Relaxed structures: Cs2LiLaCl6

Biaxial strain was applied to Cs2LiLaCl6 in the (001) plane. Positive strain is tensile. The atoms and the rest of the lattice relaxed, so that the only stress is the imposed one.

Cs2LiLaCl6 (P4/mmm), -1% biaxial strain in the (001) plane, relaxed in PBE (GPAW):
{"group": "P4/mmm", "cell": {"a": 7.512, "c": 5.657}, "sites": [["Cl", "1b", 0, 0, 0.5], ["Cl", "1d", 0.5, 0.5, 0.5], ["Cl", "4j", 0.2434, 0.2434, 0], ["Cs", "2e", 0, 0.5, 0.5], ["La", "1c", 0.5, 0.5, 0], ["Li", "1a", 0, 0, 0]]}

Cs2LiLaCl6 (P4/mmm), -2% biaxial strain in the (001) plane, relaxed in PBE (GPAW):
{"group": "P4/mmm", "cell": {"a": 7.436, "c": 5.685}, "sites": [["Cl", "1b", 0, 0, 0.5], ["Cl", "1d", 0.5, 0.5, 0.5], ["Cl", "4j", 0.2417, 0.2417, 0], ["Cs", "2e", 0, 0.5, 0.5], ["La", "1c", 0.5, 0.5, 0], ["Li", "1a", 0, 0, 0]]}

Cs2LiLaCl6 (P4/mmm), -3% biaxial strain in the (001) plane, relaxed in PBE (GPAW):
{"group": "P4/mmm", "cell": {"a": 7.36, "c": 5.715}, "sites": [["Cl", "1b", 0, 0, 0.5], ["Cl", "1d", 0.5, 0.5, 0.5], ["Cl", "4j", 0.2401, 0.2401, 0], ["Cs", "2e", 0, 0.5, 0.5], ["La", "1c", 0.5, 0.5, 0], ["Li", "1a", 0, 0, 0]]}

Cs2LiLaCl6 (P4/mmm), -3% biaxial strain in the (001) plane, other dimensions held, relaxed in PBE (GPAW):
{"group": "P4/mmm", "cell": {"a": 7.36, "c": 5.63}, "sites": [["Cl", "1b", 0, 0, 0.5], ["Cl", "1d", 0.5, 0.5, 0.5], ["Cl", "4j", 0.2401, 0.2401, 0], ["Cs", "2e", 0, 0.5, 0.5], ["La", "1c", 0.5, 0.5, 0], ["Li", "1a", 0, 0, 0]]}
